Relaxed structures from a DFT study of Al on Zr's site in Pb2ZrTiO6 (R3m)

They can include metastable forms and reference structures, such as a clean host or a free molecule. Learned potentials proposed many of the starting structures, and made any amorphous part.

A periodic cell (AlO36Pb12Ti6Zr5, charge -1), relaxed in r2SCAN:
60
Lattice="5.7339 -6.621 -4.7477 -2.867 8.2762 -4.7477 5.7339 6.621 4.7477" pbc="T T T"
O 4.251 2.413 -7.697
Ti 2.897 1.681 -6.267
O 4.285 0.824 -5.331
O 2.824 3.314 -5.312
O 4.322 5.713 -5.316
O 7.107 5.704 -5.324
O 1.462 5.866 -5.29
O 5.707 -1.749 -5.216
Pb 2.965 -1.621 -4.764
Pb 0.096 3.222 -4.761
Pb 5.764 3.398 -4.811
Zr 5.805 0.02 -3.904
Zr 2.873 4.992 -3.861
Zr 8.663 4.978 -3.947
O 1.319 9.114 -2.997
O 7.232 -0.976 -2.854
O 4.224 -0.77 -2.864
O 5.716 1.753 -2.856
O 4.378 4.111 -2.851
O 7.093 4.095 -2.888
O 8.478 6.698 -2.863
O 2.775 6.76 -2.869
O 7.207 9.045 -2.862
O 1.344 4.051 -2.841
O 4.142 9.096 -2.849
Pb 0.075 6.979 -2.569
Pb 5.879 -3.296 -2.475
Pb 8.712 1.866 -2.464
Pb 5.956 6.589 -2.484
Pb 2.938 1.55 -2.412
Ti 2.849 -1.683 -1.486
Ti 8.584 -1.584 -1.473
Ti 0.065 3.313 -1.47
Ti 5.734 3.299 -1.514
Ti 2.953 8.226 -1.483
O 7.186 2.502 -0.57
O 5.753 4.969 -0.571
O 1.407 7.477 -0.589
O 2.789 9.915 -0.577
O 8.613 -0.052 -0.499
O 2.889 0.084 -0.494
O 1.46 2.415 -0.483
O 10.058 2.411 -0.548
O 4.305 2.485 -0.519
O 4.294 7.489 -0.504
O 7.165 7.473 -0.549
O 4.383 12.472 -0.442
Pb 0.028 0.121 -0.06
Pb 5.52 0.07 -0.073
Pb 2.874 4.744 -0.03
Al 2.746 1.606 0.79
Zr 8.551 1.683 0.901
Zr 5.738 6.539 0.897
O 2.855 3.214 1.739
O 8.667 3.447 1.9
O 4.209 5.638 1.886
O 7.294 5.797 1.921
O 5.714 8.317 1.892
O 4.306 10.59 1.911
Pb 5.299 3.062 2.138

A periodic cell (AlO36Pb12Ti6Zr5, charge +1), relaxed in r2SCAN:
60
Lattice="5.7339 -6.621 -4.7477 -2.867 8.2762 -4.7477 5.7339 6.621 4.7477" pbc="T T T"
O 4.087 2.401 -7.702
Ti 2.958 1.665 -6.273
O 5.73 -1.69 -5.323
O 4.241 0.785 -5.261
O 2.772 3.28 -5.263
O 4.294 5.747 -5.339
O 7.107 5.679 -5.337
O 1.421 5.775 -5.293
Pb 5.92 3.312 -4.993
Pb 2.987 -1.55 -4.765
Pb 0.256 3.282 -4.836
Zr 5.862 -0.029 -3.914
Zr 8.663 4.921 -3.916
Zr 2.952 5.054 -3.89
O 7.303 -1.098 -2.922
O 7.084 4.03 -2.89
O 1.325 4.144 -2.868
O 2.639 6.83 -2.877
O 3.971 9.157 -2.899
O 4.315 -0.896 -2.814
O 1.596 -0.823 -2.773
O 5.725 1.646 -2.804
O 4.309 4.081 -2.778
O 8.441 6.652 -2.845
O 7.083 8.965 -2.823
O 0.85 10.099 -2.774
Pb 5.677 -3.23 -2.47
Pb 3.123 1.785 -2.533
Pb 8.714 1.843 -2.472
Pb 0.136 6.447 -2.523
Pb 6.015 6.635 -2.474
Ti 8.601 -1.596 -1.484
Ti 0.046 3.242 -1.483
Ti 5.802 3.343 -1.54
Ti 2.872 -1.596 -1.432
Ti 3.018 8.179 -1.45
O 7.201 2.447 -0.587
O 4.361 2.463 -0.589
O 1.361 7.555 -0.633
O 2.782 9.886 -0.564
O 8.607 -0.054 -0.526
O 1.462 2.406 -0.526
O 10.073 2.414 -0.499
O 5.783 4.936 -0.521
O 4.298 7.391 -0.504
O 7.15 7.429 -0.534
O 4.33 12.459 -0.479
O 2.972 0.029 -0.332
Pb 5.583 0.254 -0.279
Pb 3.105 4.688 -0.114
Pb 11.3 -0.022 -0.038
Al 2.454 1.47 0.671
Zr 8.529 1.695 0.911
Zr 5.808 6.594 0.929
O 2.825 3.052 1.776
O 8.595 3.401 1.948
O 4.269 5.577 1.881
O 5.707 8.358 1.905
O 4.297 10.63 1.976
Pb 5.768 3.311 2.258

A periodic cell (AlO36Pb12Ti6Zr5, charge +3), relaxed in r2SCAN:
60
Lattice="5.7339 -6.621 -4.7477 -2.867 8.2762 -4.7477 5.7339 6.621 4.7477" pbc="T T T"
O 4.132 2.592 -7.721
Ti 2.955 1.712 -6.284
O 4.415 5.649 -5.356
O 5.625 -1.659 -5.306
O 4.339 0.908 -5.321
O 2.743 3.318 -5.298
O 7.186 5.803 -5.333
O 1.426 5.898 -5.257
Pb 5.779 3.38 -4.913
Pb 2.929 -1.603 -4.848
Pb 0.134 3.347 -4.79
Zr 5.785 -0.015 -3.856
Zr 8.637 4.945 -3.867
Zr 2.908 5.121 -3.9
O 1.172 9.152 -2.963
O 3.164 -3.17 -2.854
O 7.28 -1.064 -2.882
O 4.081 -0.681 -2.857
O 8.613 6.713 -2.862
O 2.906 6.939 -2.909
O 5.793 1.717 -2.835
O 4.267 4.038 -2.836
O 1.343 4.2 -2.84
O 7.04 4.172 -2.828
O 7.093 8.976 -2.797
O 3.862 9.662 -2.838
O 0.865 10.584 -2.722
Pb 3.02 1.801 -2.618
Pb 5.738 -3.428 -2.549
Pb 8.596 1.917 -2.461
Pb 5.995 6.587 -2.465
Pb -0.004 6.571 -2.445
Ti 2.942 -1.617 -1.512
Ti 5.679 3.344 -1.516
Ti 8.532 -1.492 -1.437
Ti 0.069 3.278 -1.44
Ti 2.886 8.245 -1.417
O 4.243 2.361 -0.574
O 7.174 2.574 -0.568
O 5.571 4.972 -0.61
O 1.454 7.355 -0.585
O 4.326 12.192 -0.63
O 2.653 0 -0.539
O 8.483 0.02 -0.477
O 10.097 2.409 -0.504
O 7.221 7.304 -0.485
O 4.262 7.513 -0.458
O 2.618 9.902 -0.499
O 1.518 2.605 -0.382
Pb 2.927 4.909 -0.224
Pb 5.647 0.337 -0.134
Al 2.661 1.477 0.55
Zr 8.583 1.76 0.917
Zr 5.733 6.61 0.859
O 4.223 5.298 1.816
O 7.015 5.299 1.867
O 4.322 10.577 1.931
O 5.839 8.273 1.988
Pb 5.712 3.474 2.468
Pb 5.704 6.676 4.692

A periodic cell (AlO36Pb12Ti6Zr5, atomic moments summing to 0.9 μB), relaxed in r2SCAN:
60
Lattice="5.7339 -6.621 -4.7477 -2.867 8.2762 -4.7477 5.7339 6.621 4.7477" pbc="T T T"
O 4.259 2.395 -7.708
Ti 2.884 1.676 -6.259
O 7.117 5.685 -5.352
O 4.292 0.816 -5.336
O 2.842 3.319 -5.315
O 4.335 5.716 -5.309
O 1.487 5.866 -5.304
O 5.724 -1.748 -5.22
Pb 2.967 -1.614 -4.774
Pb 0.077 3.221 -4.751
Pb 5.756 3.374 -4.801
Zr 5.814 0.017 -3.897
Zr 2.873 4.978 -3.851
Zr 8.661 4.988 -3.945
O 1.325 9.12 -2.988
O 7.25 -0.982 -2.853
O 4.243 -0.776 -2.861
O 7.09 4.103 -2.893
O 8.483 6.702 -2.869
O 2.788 6.765 -2.875
O 7.222 9.062 -2.859
O 5.727 1.751 -2.843
O 1.345 4.045 -2.844
O 4.381 4.113 -2.833
O 4.13 9.119 -2.845
Pb 2.357 11.282 -2.576
Pb 8.72 1.871 -2.455
Pb 5.932 6.557 -2.459
Pb 0.039 6.95 -2.54
Pb 5.836 -3.292 -2.442
Pb 2.933 1.534 -2.41
Ti 2.848 -1.693 -1.488
Ti 8.57 -1.575 -1.469
Ti 0.072 3.309 -1.464
Ti 5.753 3.295 -1.507
Ti 2.95 8.208 -1.486
O 7.213 2.518 -0.57
O 5.765 4.973 -0.569
O 1.415 7.477 -0.585
O 2.791 9.918 -0.588
O 8.627 -0.05 -0.494
O 2.933 0.082 -0.492
O 1.475 2.403 -0.497
O 10.074 2.402 -0.542
O 4.33 2.483 -0.499
O 4.303 7.48 -0.517
O 7.175 7.471 -0.544
O 4.4 12.463 -0.436
Pb 5.488 0.055 -0.073
Pb 0.008 0.137 -0.037
Pb 2.876 4.74 -0.041
Al 2.736 1.582 0.783
Zr 8.547 1.686 0.907
Zr 5.745 6.532 0.91
O 2.87 3.196 1.726
O 8.684 3.454 1.903
O 4.221 5.603 1.876
O 7.315 5.807 1.928
O 5.701 8.313 1.891
O 4.307 10.597 1.914

A periodic cell (AlO36Pb12Ti6Zr5, charge +2, atomic moments summing to 0.9 μB), relaxed in r2SCAN:
60
Lattice="5.7339 -6.621 -4.7477 -2.867 8.2762 -4.7477 5.7339 6.621 4.7477" pbc="T T T"
O 4.225 2.418 -7.567
Ti 2.935 1.668 -6.234
O 5.798 -1.663 -5.282
O 2.815 3.327 -5.252
O 4.193 5.855 -5.292
O 4.239 0.805 -5.24
O 7.058 5.739 -5.214
O 1.343 5.804 -5.185
Pb 5.906 3.206 -4.927
Pb 0.258 3.277 -4.808
Zr 5.689 0.01 -3.872
Zr 8.716 4.894 -3.917
Zr 2.968 4.943 -3.776
O 7.265 -0.838 -2.891
O 5.819 1.759 -2.858
O 7.143 4.082 -2.866
O 8.501 6.659 -2.853
O 2.701 6.818 -2.857
O 4.08 9.1 -2.857
O 1.388 4.104 -2.814
O 7.178 9.007 -2.805
O 4.25 -0.854 -2.722
O 4.395 4.106 -2.69
Pb 0.124 6.48 -2.499
Pb 6.064 6.646 -2.522
Pb 5.753 -3.296 -2.407
Pb 8.531 1.467 -2.442
Pb 2.653 1.571 -2.447
Ti 5.928 3.395 -1.624
Ti 8.651 -1.783 -1.529
Ti -0.071 3.267 -1.481
Ti 2.91 -1.547 -1.377
Ti 3.02 8.172 -1.44
O 1.339 7.597 -0.653
O 4.236 2.591 -0.556
O 2.727 9.936 -0.648
O 8.515 -0.057 -0.548
O 7.139 2.416 -0.544
O 1.424 2.47 -0.465
O 10.027 2.47 -0.504
O 5.934 4.935 -0.498
O 7.159 7.484 -0.524
O 4.239 12.478 -0.537
O 2.702 0.077 -0.376
O 4.272 7.425 -0.43
Pb 5.985 -0.143 -0.203
Pb 2.883 14.784 -0.058
Pb 2.695 4.774 -0.008
Pb 8.584 4.979 0.008
O 4.282 1.83 0.605
Al 2.381 1.676 0.822
Zr 8.612 1.654 0.893
Zr 5.723 6.554 0.894
O 2.611 3.241 1.882
O 8.495 3.397 1.935
O 4.24 5.628 1.946
O 7.308 5.837 1.939
O 5.841 8.337 1.944
O 4.419 10.689 1.935
Pb 5.981 3.292 2.235

A periodic cell (AlO36Pb12Ti6Zr5, charge +3), relaxed in r2SCAN:
60
Lattice="5.7339 -6.621 -4.7477 -2.867 8.2762 -4.7477 5.7339 6.621 4.7477" pbc="T T T"
O 3.102 0.236 -7.887
O 4.278 2.739 -7.71
Ti 2.85 1.664 -6.214
O 4.373 0.953 -5.397
O 2.626 3.29 -5.326
O 7.233 5.904 -5.279
O 1.447 6.018 -5.287
O 4.419 5.607 -5.189
O 5.522 -1.837 -5.064
Pb 5.734 3.315 -4.895
Zr 5.738 0.069 -3.877
Zr 8.638 4.914 -3.909
Zr 2.807 4.995 -3.876
O 3.241 -3.172 -2.961
O 1.285 9.033 -3.001
O 0.769 1.631 -2.931
O 7.261 8.94 -2.935
O 7.12 -0.95 -2.801
O 3.911 -0.216 -2.781
O 5.993 1.791 -2.844
O 3.974 3.584 -2.834
O 1.196 4.301 -2.783
O 6.913 4.327 -2.845
O 3.002 6.703 -2.785
O 4.197 9.204 -2.758
Pb 5.808 6.59 -2.603
Pb 0.068 7.004 -2.641
Pb 5.849 -3.295 -2.515
Pb 8.631 1.461 -2.52
Pb 2.858 1.671 -2.182
Ti 2.748 -1.827 -1.575
Ti 5.789 3.269 -1.535
Ti 0.063 3.441 -1.52
Ti 8.618 -1.666 -1.445
Ti 2.931 8.235 -1.432
O 2.196 -0.081 -0.656
O 7.262 7.222 -0.702
O 10.433 1.939 -0.628
O 5.462 4.924 -0.616
O 1.452 7.368 -0.552
O 4.43 12.082 -0.592
O 8.409 -0.033 -0.495
O 4.288 2.185 -0.526
O 1.69 2.605 -0.495
O 7.239 2.666 -0.505
O 2.635 9.915 -0.516
O 4.33 7.643 -0.392
Pb 5.608 0.047 -0.063
Pb 2.857 4.918 -0.061
Pb 8.602 4.986 -0.133
Pb 5.815 9.83 -0.076
Pb 0.206 0.306 0.147
Zr 8.556 1.61 0.862
Al 2.903 1.871 0.942
Zr 5.783 6.494 0.855
O 7.125 5.329 1.752
O 3.034 3.425 1.858
O 4.193 5.947 1.966
O 4.264 10.435 2.021
Pb 5.546 3.191 2.224

A periodic cell (AlO36Pb12Ti6Zr5, charge +1), relaxed in r2SCAN:
60
Lattice="5.7339 -6.621 -4.7477 -2.867 8.2762 -4.7477 5.7339 6.621 4.7477" pbc="T T T"
O 4.168 2.277 -7.693
Ti 2.911 1.703 -6.257
O 7.08 5.633 -5.389
O 5.833 -1.705 -5.278
O 4.287 0.8 -5.289
O 2.877 3.333 -5.305
O 4.285 5.822 -5.276
O 1.446 5.825 -5.248
Pb 2.964 -1.629 -4.808
Pb 0.163 3.205 -4.795
Pb 5.74 3.299 -4.779
Zr 5.81 0.032 -3.853
Zr 2.905 4.989 -3.821
O 7.188 3.947 -2.988
O 1.229 9.13 -2.99
O 7.393 -0.91 -2.908
O 1.688 -0.747 -2.88
O 1.405 3.99 -2.862
O 8.392 6.622 -2.853
O 4.05 9.148 -2.935
O 4.382 -0.919 -2.804
O 4.431 4.131 -2.757
O 2.732 6.758 -2.804
O 7.179 9.043 -2.846
O 5.726 1.715 -2.727
Pb 2.029 11.213 -2.587
Pb 2.702 1.523 -2.482
Pb 8.673 1.864 -2.479
Pb 5.987 6.661 -2.507
Pb 0.063 6.865 -2.486
Pb 5.646 -3.24 -2.449
Ti 2.855 -1.671 -1.469
Ti 8.489 -1.599 -1.464
Ti 0.041 3.309 -1.473
Ti 5.862 3.378 -1.531
Ti 2.959 8.177 -1.512
O 2.792 10.048 -0.812
O 6.059 5.072 -0.686
O 7.372 2.576 -0.631
O 8.718 -0.046 -0.545
O 2.945 0.133 -0.513
O 1.536 2.412 -0.506
O 10.139 2.437 -0.506
O 4.281 7.489 -0.471
O 1.403 7.613 -0.54
O 7.156 7.568 -0.52
O 4.368 12.569 -0.432
Pb 5.438 0.134 -0.145
Pb 11.355 0.051 -0.085
O 4.686 2.715 -0.13
Pb 2.798 4.641 -0.096
Al 2.551 1.482 0.826
Zr 2.966 11.59 0.762
Zr 8.514 1.702 0.909
Zr 5.77 6.498 0.852
O 2.731 3.11 1.77
O 4.454 5.209 1.792
O 8.654 3.436 1.942
O 5.808 8.245 1.92
O 4.352 10.572 1.886

A periodic cell (AlO36Pb12Ti6Zr5, charge +1), relaxed in r2SCAN:
60
Lattice="5.7339 -6.621 -4.7477 -2.867 8.2762 -4.7477 5.7339 6.621 4.7477" pbc="T T T"
O 4.2 2.568 -7.712
Ti 2.896 1.665 -6.288
O 4.392 0.962 -5.387
O 2.67 3.305 -5.348
O 7.181 5.82 -5.308
O 1.509 5.999 -5.296
O 4.408 5.599 -5.222
O 5.548 -1.76 -5.12
Pb 5.717 3.35 -4.896
Pb 2.921 -1.548 -4.819
Pb 0.114 3.22 -4.81
Zr 5.808 0.074 -3.911
Zr 8.641 4.908 -3.912
Zr 2.79 5.005 -3.875
O 1.299 9.048 -3.003
O 3.19 -3.122 -2.881
O 3.947 -0.211 -2.906
O 0.683 1.656 -2.906
O 3.996 3.553 -2.884
O 6.892 4.284 -2.885
O 8.628 6.681 -2.906
O 7.173 8.958 -2.865
O 7.142 -0.991 -2.807
O 6.033 1.773 -2.847
O 1.201 4.295 -2.822
O 2.972 6.723 -2.807
O 4.157 9.2 -2.803
Pb 5.986 6.628 -2.582
Pb 0.075 6.999 -2.592
Pb 5.858 -3.405 -2.508
Pb 8.635 1.559 -2.468
Pb 2.859 1.662 -2.201
Ti 2.782 -1.716 -1.493
Ti 8.579 -1.648 -1.451
Ti 5.794 3.258 -1.516
Ti -0.009 3.407 -1.475
Ti 2.992 8.225 -1.453
O 4.328 2.285 -0.561
O 10.18 2.276 -0.587
O 5.533 4.926 -0.586
O 7.274 7.274 -0.616
O 1.48 7.373 -0.577
O 2.675 9.919 -0.568
O 8.481 -0.044 -0.499
O 2.671 0.09 -0.545
O 1.615 2.579 -0.522
O 7.218 2.616 -0.52
O 4.443 12.304 -0.451
O 4.362 7.654 -0.384
Pb 0.068 0.065 -0.101
Pb 5.585 0.065 -0.056
Pb 2.864 4.796 -0.032
Al 2.78 1.665 0.852
Zr 8.603 1.696 0.899
Zr 5.774 6.474 0.854
O 2.967 3.284 1.787
O 7.167 5.493 1.893
O 4.165 5.87 1.927
O 4.291 10.421 1.917
Pb 5.387 3.068 2.177

A periodic cell (AlO78Pb26Ti13Zr12, charge -1), relaxed in r2SCAN:
130
Lattice="11.4679 -3.3105 4.7477 8.6009 1.6552 -9.4954 2.867 8.2762 9.4954" pbc="T T T"
O 9.959 2.45 -7.619
Ti 8.634 1.67 -6.249
O 7.177 0.825 -5.335
O 10.049 0.809 -5.321
O 12.936 0.856 -5.271
O 8.635 3.306 -5.321
Pb 11.469 3.306 -4.755
Zr 11.492 -0.02 -3.862
Zr 17.229 0.042 -3.918
Zr 8.596 4.955 -3.864
O 13.031 -0.857 -2.856
O 15.743 -0.923 -2.893
O 18.707 -0.927 -2.886
O 11.445 1.739 -2.864
O 5.702 1.757 -2.873
O 12.849 4.043 -2.859
O 10.134 4.075 -2.865
O 17.183 1.753 -2.844
O 7.107 4.049 -2.846
Pb 11.388 6.704 -2.451
Pb 8.627 1.656 -2.409
Pb 14.354 1.707 -2.416
Ti 14.32 -1.635 -1.492
Ti 5.777 3.313 -1.486
Ti 11.456 3.305 -1.487
Ti 17.216 3.308 -1.502
O 2.824 0.007 -0.565
O 14.413 0.006 -0.552
O 12.878 2.444 -0.558
O 4.334 2.452 -0.564
O 15.755 2.515 -0.555
O 17.21 4.988 -0.578
O 12.916 7.432 -0.579
O 10.071 7.466 -0.565
O 8.619 0.053 -0.53
O 7.22 2.442 -0.533
O 9.993 2.45 -0.532
O 18.637 2.489 -0.548
O 11.452 4.932 -0.544
Pb 17.158 0.013 -0.031
Pb 5.909 0.089 -0.043
Pb 11.343 0.105 -0.042
Pb 8.605 4.834 -0.04
Pb 14.393 4.988 -0.018
Al 8.616 1.672 0.75
Zr 2.921 1.634 0.897
Zr 14.324 1.661 0.907
Zr 11.444 6.581 0.877
O 7.231 0.864 1.74
O 10.003 0.867 1.734
O 8.61 3.269 1.729
O 11.442 -1.517 1.891
O 4.456 0.804 1.889
O 12.777 0.813 1.88
O 15.862 0.793 1.899
O 2.835 3.413 1.879
O 14.372 3.434 1.884
O 20.119 3.384 1.88
O 7.263 5.688 1.892
O 9.953 5.695 1.891
O 18.724 5.687 1.874
O 13.051 5.834 1.882
O 15.734 5.763 1.867
O 11.53 8.361 1.858
Pb 8.623 -1.232 2.183
Pb 6.099 3.107 2.189
Pb 11.129 3.103 2.185
Pb 8.599 8.498 2.246
Pb 14.477 -1.748 2.302
Pb 17.202 3.395 2.316
Pb 14.243 8.133 2.281
Ti 5.691 -0.027 3.262
Ti 11.551 -0.028 3.261
Ti 14.309 4.922 3.259
Ti 8.603 5.032 3.255
Ti 20.071 5.02 3.261
O 10.016 4.096 4.149
O 7.211 -0.776 4.159
O 10.039 -0.785 4.16
O 12.911 -0.79 4.221
O 17.234 1.629 4.209
O 5.791 1.66 4.164
O 11.445 1.665 4.152
O 7.21 4.069 4.151
O 15.802 4.138 4.171
O 18.631 4.154 4.191
O 8.601 6.573 4.248
O 14.37 6.635 4.178
O 20.074 6.583 4.236
O 4.27 4.175 4.255
O 12.952 4.179 4.258
Pb 8.578 1.694 4.697
Pb 14.333 1.653 4.737
Pb 11.499 6.622 4.73
Pb 17.239 6.574 4.716
Pb 5.705 6.657 4.724
Zr 5.727 3.322 5.599
Zr 11.457 3.322 5.586
Zr 17.236 3.286 5.639
Zr 8.627 8.278 5.606
O 7.253 2.45 6.627
O 9.944 2.445 6.631
O 12.95 2.419 6.607
O 15.642 2.491 6.622
O 5.814 5.086 6.605
O 11.449 5.078 6.623
O 17.211 5.053 6.624
O 4.361 7.38 6.611
O 10.14 7.443 6.637
O 12.824 7.408 6.629
O 7.047 7.497 6.619
Pb 11.557 0.058 7.05
Pb 8.605 4.911 7.063
Pb 14.342 4.872 7.051
Ti 14.393 1.627 8
Ti 5.748 6.6 8.004
Ti 11.482 6.649 8.006
O 12.895 0.83 8.92
O 14.314 3.329 8.911
O 7.168 5.787 8.934
O 10.051 5.829 8.932
O 12.906 5.818 8.932
O 15.809 5.768 8.944
O 18.668 5.811 8.907
Pb 11.508 3.285 9.474
Pb 2.9 8.243 9.46
Zr 8.654 5.008 10.385
Zr 14.325 5.015 10.38
O 12.857 4.037 11.37
O 8.671 6.759 11.389

A periodic cell (AlO78Pb26Ti13Zr12, charge +1), relaxed in r2SCAN:
130
Lattice="11.4679 -3.3105 4.7477 8.6009 1.6552 -9.4954 2.867 8.2762 9.4954" pbc="T T T"
O 9.928 2.342 -7.62
Ti 8.598 1.654 -6.219
O 9.984 0.741 -5.277
O 15.736 0.781 -5.314
O 7.131 0.862 -5.295
O 8.659 3.283 -5.285
O 12.856 0.943 -5.236
Pb 11.486 3.263 -4.777
Zr 17.222 -0.008 -3.88
Zr 11.474 0.007 -3.828
Zr 8.615 4.915 -3.811
O 12.845 3.991 -2.95
O 15.744 -0.985 -2.867
O 13.025 -0.865 -2.851
O 18.684 -0.931 -2.839
O 5.708 1.708 -2.84
O 17.116 1.717 -2.827
O 7.093 4.006 -2.838
O 11.39 1.715 -2.735
O 10.126 4.101 -2.732
Pb 8.388 1.54 -2.477
Pb 14.399 1.665 -2.423
Pb 11.45 6.671 -2.44
Ti 14.306 -1.634 -1.48
Ti 5.71 3.288 -1.472
Ti 11.565 3.347 -1.499
Ti 17.226 3.281 -1.479
O 2.872 0.019 -0.578
O 14.421 -0.002 -0.555
O 18.655 2.438 -0.556
O 13.063 2.529 -0.624
O 11.742 5.038 -0.646
O 8.641 0.078 -0.518
O 4.311 2.445 -0.533
O 7.234 2.364 -0.524
O 15.829 2.496 -0.483
O 9.996 7.365 -0.51
O 12.829 7.57 -0.529
Pb 11.226 0.14 -0.093
O 10.363 2.697 -0.13
Pb 8.518 4.642 -0.104
Pb 5.651 -0.055 -0.043
Pb 17.143 0.056 -0.015
Pb 14.353 4.892 -0.03
Pb 11.466 9.751 -0.018
Al 8.294 1.453 0.823
Zr 2.824 1.628 0.898
Zr 14.264 1.645 0.929
Zr 11.477 6.503 0.889
Zr 17.209 6.6 0.899
O 7.03 0.631 1.784
O 12.638 0.827 1.765
O 9.843 0.858 1.757
O 8.4 3.093 1.769
O 10.159 5.176 1.798
O 7.391 5.742 1.838
O 11.325 -1.509 1.882
O 15.815 0.749 1.947
O 4.361 0.843 1.924
O 2.811 3.391 1.884
O 14.288 3.392 1.931
O 20.032 3.389 1.882
O 15.807 5.596 1.906
O 18.773 5.787 1.871
O 13.117 5.861 1.887
O 11.358 8.259 1.906
Pb 10.581 2.929 2.16
Pb 14.439 -1.762 2.302
Pb 8.547 -1.562 2.297
Pb 5.754 3.138 2.258
Pb 17.14 3.401 2.308
Pb 14.308 8.172 2.327
Pb 8.588 8.501 2.252
Ti 11.485 -0.091 3.205
Ti 5.702 -0.031 3.248
Ti 14.282 4.918 3.271
Ti 20.07 4.941 3.28
Ti 8.482 5.023 3.267
O 11.403 1.781 3.91
O 9.901 3.952 4.092
O 12.872 -0.768 4.171
O 9.996 -0.723 4.194
O 5.813 1.663 4.151
O 15.75 4.039 4.208
O 4.262 4.085 4.181
O 7.116 4.198 4.186
O 18.57 4.197 4.173
O 8.715 6.563 4.199
O 14.458 6.634 4.184
O 20.127 6.595 4.204
O 17.277 1.567 4.252
O 12.91 4.288 4.32
Pb 8.53 1.6 4.732
Pb 14.351 1.685 4.731
Pb 11.525 6.649 4.71
Pb 17.175 6.563 4.704
Pb 5.613 6.685 4.719
Zr 5.732 3.33 5.622
Zr 11.439 3.331 5.562
Zr 17.233 3.28 5.635
Zr 8.574 8.253 5.594
O 9.974 2.331 6.579
O 12.925 2.397 6.567
O 15.684 2.408 6.625
O 11.251 5.05 6.625
O 17.15 5.018 6.643
O 12.848 7.291 6.631
O 7.071 7.385 6.633
O 4.379 7.478 6.611
O 10.18 7.545 6.639
O 7.246 2.468 6.664
O 5.614 5.069 6.656
Pb 14.38 4.953 7.044
Pb 11.499 0.068 7.095
Pb 8.646 4.901 7.071
Ti 14.353 1.621 8.003
Ti 5.72 6.583 8.013
Ti 11.438 6.635 8.018
O 12.884 0.834 8.948
O 8.715 3.323 8.899
O 14.356 3.305 8.922
O 18.606 5.743 8.943
O 12.833 5.769 8.936
O 15.752 5.791 8.933
O 9.97 5.919 8.944
O 7.106 5.744 8.957
Pb 11.477 3.238 9.484
Zr 14.282 4.993 10.372
O 12.871 4.008 11.408
O 8.445 6.675 11.434

A periodic cell (AlO78Pb26Ti13Zr12, atomic moments summing to 0.9 μB), relaxed in r2SCAN:
130
Lattice="11.4679 -3.3105 4.7477 8.6009 1.6552 -9.4954 2.867 8.2762 9.4954" pbc="T T T"
O 9.962 2.44 -7.609
Ti 8.634 1.665 -6.243
O 7.173 0.823 -5.331
O 10.045 0.797 -5.315
O 12.935 0.854 -5.264
O 8.634 3.3 -5.314
Pb 11.47 3.31 -4.747
Zr 11.493 -0.022 -3.855
Zr 17.23 0.041 -3.914
Zr 8.596 4.95 -3.859
O 15.744 -0.929 -2.887
O 18.71 -0.926 -2.883
O 11.44 1.735 -2.856
O 5.701 1.753 -2.865
O 10.135 4.073 -2.856
O 13.03 -0.864 -2.849
O 17.179 1.749 -2.836
O 7.107 4.042 -2.841
O 12.848 4.042 -2.848
Pb 8.629 1.649 -2.405
Pb 14.357 1.707 -2.408
Pb 11.387 6.694 -2.438
Ti 14.322 -1.638 -1.484
Ti 5.777 3.308 -1.479
Ti 11.45 3.295 -1.477
Ti 17.216 3.307 -1.493
O 2.824 0.002 -0.558
O 4.335 2.448 -0.558
O 12.877 2.437 -0.551
O 17.215 4.987 -0.571
O 12.913 7.427 -0.572
O 10.068 7.453 -0.559
O 8.62 0.048 -0.525
O 14.414 0.004 -0.548
O 7.222 2.435 -0.526
O 9.988 2.442 -0.527
O 15.752 2.517 -0.549
O 18.637 2.484 -0.541
O 11.451 4.924 -0.531
Pb 17.162 0.013 -0.025
Pb 5.915 0.094 -0.03
Pb 11.357 0.097 -0.034
Pb 8.595 4.839 -0.027
Pb 14.396 4.985 -0.008
Al 8.614 1.672 0.747
Zr 2.918 1.628 0.904
Zr 14.323 1.656 0.915
Zr 11.441 6.575 0.887
O 7.244 0.851 1.743
O 10.006 0.863 1.738
O 8.626 3.264 1.735
O 11.435 -1.521 1.895
O 4.464 0.81 1.895
O 12.779 0.799 1.885
O 15.863 0.792 1.908
O 2.843 3.407 1.882
O 14.368 3.43 1.89
O 20.113 3.377 1.889
O 7.259 5.672 1.897
O 9.95 5.692 1.903
O 18.725 5.682 1.88
O 13.049 5.827 1.891
O 15.731 5.76 1.881
O 11.524 8.358 1.861
Pb 8.621 -1.215 2.192
Pb 6.058 3.125 2.223
Pb 11.114 3.1 2.201
Pb 14.483 -1.754 2.307
Pb 17.207 3.388 2.325
Pb 14.25 8.128 2.289
Pb 8.605 8.5 2.251
Ti 5.689 -0.028 3.271
Ti 11.553 -0.035 3.268
Ti 14.308 4.917 3.269
Ti 8.599 5.03 3.263
Ti 20.07 5.016 3.27
O 7.207 -0.788 4.163
O 10.037 -0.785 4.164
O 12.911 -0.797 4.228
O 17.24 1.626 4.213
O 5.794 1.657 4.17
O 11.446 1.663 4.154
O 7.209 4.062 4.157
O 10.013 4.08 4.153
O 15.8 4.127 4.177
O 18.632 4.147 4.198
O 4.284 4.158 4.239
O 14.371 6.629 4.185
O 20.076 6.576 4.246
O 12.949 4.18 4.271
O 8.596 6.565 4.26
Pb 14.338 1.648 4.747
Pb 8.58 1.703 4.707
Pb 11.504 6.623 4.739
Pb 17.24 6.58 4.723
Pb 5.706 6.658 4.733
Zr 5.723 3.32 5.613
Zr 11.461 3.317 5.597
Zr 17.231 3.286 5.644
Zr 8.625 8.275 5.611
O 7.256 2.449 6.632
O 9.945 2.435 6.635
O 12.949 2.404 6.617
O 15.645 2.477 6.625
O 17.21 5.047 6.634
O 5.809 5.084 6.611
O 11.434 5.072 6.633
O 4.363 7.38 6.621
O 10.142 7.442 6.645
O 12.828 7.393 6.635
O 7.048 7.491 6.629
Pb 11.558 0.063 7.06
Pb 8.608 4.919 7.077
Pb 14.352 4.89 7.068
Ti 14.391 1.627 8.006
Ti 5.744 6.597 8.011
Ti 11.479 6.644 8.013
O 12.904 0.82 8.93
O 14.324 3.322 8.919
O 7.165 5.78 8.942
O 10.045 5.828 8.94
O 12.904 5.808 8.938
O 18.665 5.804 8.916
O 15.804 5.769 8.951
Pb 11.502 3.28 9.485
Pb 2.899 8.238 9.472
Zr 8.647 5.006 10.394
Zr 14.32 5.005 10.39
O 12.856 4.026 11.38
O 8.664 6.759 11.394
